Relaxed structures: ZnS

In ZnS, one S atom in 16 was replaced by P, Cl or As. All runs used one cell of 32 atoms, in which the atoms and the lattice relaxed.

P substituting for S in ZnS (F-43m), 1 in 16, relaxed in PBEsol (VASP):
{"group": "I-43m", "cell": {"a": 10.719}, "sites": [["P", "2a", 0, 0, 0], ["S", "6b", 0, 0, 0.5], ["S", "24g", 0.0006, 0.2507, 0.7493], ["Zn", "8c", 0.1231, 0.1231, 0.8769], ["Zn", "24g", 0.1246, 0.1246, 0.3741]]}

Cl substituting for S in ZnS (F-43m), 1 in 16, relaxed in PBEsol (VASP):
{"group": "I-43m", "cell": {"a": 10.804}, "sites": [["Cl", "2a", 0, 0, 0], ["S", "6b", 0, 0, 0.5], ["S", "24g", 0.0018, 0.2506, 0.2506], ["Zn", "8c", 0.1359, 0.1359, 0.8641], ["Zn", "24g", 0.1237, 0.3755, 0.6245]]}
